Be4Hg4TeSe7 (Cm)

This crystal was built from BeZnS2 (Pmn21) by replacing Zn by Hg, then replacing S by Se, then replacing 12.5% of the Se by Te in an ordered pattern.

How was it computed?
HSE06: hybrid DFT (VASP), gave the structure
r2SCAN: meta-GGA DFT (VASP), relaxed for itself

Computing times, on virtual CPUs of a shared Intel Xeon server
Method | k-points | One run
HSE06 (VASP) | 3×3×2 | not given
r2SCAN (VASP) | 4×4×3 | not given
TASK (GPAW) | 4×4×3 | 11 min on 4 CPUs
PBE0-1/3 (VASP) | 2×2×2 | not given
One run is the wall time to compute the 16-atom cell from scratch, at fixed geometry with those k-points, plus any analysis of its bands, orbitals and charges, which differs between methods. Semilocal runs correct the energies, forces and stresses of HSE06 (VASP) for a coarse k-mesh, and a single run's time leaves them out.

Spin-orbit coupling is left out of the properties listed below, though the crystal holds Hg and Te. The HSE06 k-mesh is coarse, which can put its gap about 0.05 eV off.

Where are the atoms?
The crystal is monoclinic (Cm). Its primitive cell in POSCAR format:
Be4Hg4TeSe7
1.0
-3.9832 -0.0143 -5.7246
3.9832 -0.0143 -5.7246
0 -8.1195 -0.0204
Be Te Se Hg
4 1 7 4
Direct
0.4963 0.4963 0.3802
0.0051 0.0051 0.3892
0.496 0.0224 0.6106
0.0224 0.496 0.6106
0.6452 0.6452 0.5909
0.1445 0.1445 0.59
0.6426 0.1458 0.4067
0.1458 0.6426 0.4067
0.5985 0.5985 0.152
0.0964 0.0964 0.1493
0.5961 0.1001 0.8516
0.1001 0.5961 0.8516
0.9993 0.9993 0.8464
0.502 0.502 0.8591
0.4996 0.0015 0.1526
0.0015 0.4996 0.1526

What does the calculation predict?
Property | Method and value
Band gap (eV) | HSE06 gives 1.44, r2SCAN gives 0.92
Volume per atom (Å³) | HSE06 gives 23.14, r2SCAN gives 23.31
Harmonic-mean electron mass (m_e) | r2SCAN gives 0.142

In HSE06 the gap is nearly direct in this ordered cell; the valence edge is mainly Se p; the conduction edge is mainly Hg s and Se s. PBE0-1/3 typically makes a semiconductor's gap 1.1 eV too wide. The hybrid PBE0-1/3 in the program VASP disagrees on the band gap, giving 2.67 eV.

What is known of its stability?
At 0 K, the machine-learned potential SevenNet-0 finds no imaginary vibration at the zone centre.